Crystal record: Li2AgAuP4 (P1)

Li2AgAuP4 was modelled from LiAuP2 (Cc) by making a 1 + 1 superlattice of Au and Ag (001) planes (on the ordered crystal's own axes).

Method
We optimised the atoms and lattice with plane-wave PBEsol in VASP. We then ran the hybrid HSE06 (VASP) and r2SCAN (GPAW) on the result. For comparison we relaxed it with the machine-learned potential MACE-MPA-0.

Computing times, on virtual CPUs of a shared Intel Xeon server
Method | k-points | One run
PBEsol (VASP) | 6×5×5 | not given
r2SCAN (GPAW) | 6×5×5 | 3.3 min on 4 CPUs
CAM-B3LYP (VASP) | 3×3×3 | not given
HSE06 (VASP) | 3×3×3 | not given
MACE-MPA-0 | n/a | under 1 s on 1 CPU
One run is the wall time to compute the 8-atom cell from scratch, at fixed geometry with those k-points, plus any analysis of its bands, orbitals and charges, which differs between methods.

The formation energy's elemental references include orthorhombic P. A review of the runs doubts the band gap from CAM-B3LYP (VASP), as the step to a band edge, which was taken from another method's bands, may not hold here.

Structure
The crystal is triclinic (P1). Its primitive cell in extended XYZ format, in Å:
8
Lattice="1.6305 2.4112 -4.5026 1.9749 -5.2868 -0.0032 -5.6641 -0.1723 -0.0021" pbc="T T T"
Li 2.131 -1.787 -4.328
Li -3.226 0.095 -2.081
P -0.651 -2.692 -1.661
P -1.489 -0.425 -3.941
P -0.395 -2.34 -3.806
P -2.841 -2.428 -1.557
Ag -0.189 1.148 -2.659
Au 0.344 -0.923 -0.422

Properties
Property | Method and value
Band gap (eV) | PBEsol gives 0.11, HSE06 gives 0.67, r2SCAN gives 0.37
Formation energy (eV/atom) | PBEsol gives −0.307, MACE-MPA-0 gives −0.280
Volume per atom (Å³) | PBEsol gives 17.05, MACE-MPA-0 gives 17.91
Bulk modulus (GPa) | MACE-MPA-0 gives 50
Harmonic-mean electron mass (m_e) | r2SCAN gives 0.425

CAM-B3LYP typically makes a semiconductor's gap 2.5 eV too wide. The hybrid CAM-B3LYP in the program VASP disagrees on the band gap, giving 2.95 eV.

Stability
At 0 K, MACE-MPA-0 finds no imaginary vibration in a supercell of 64 atoms.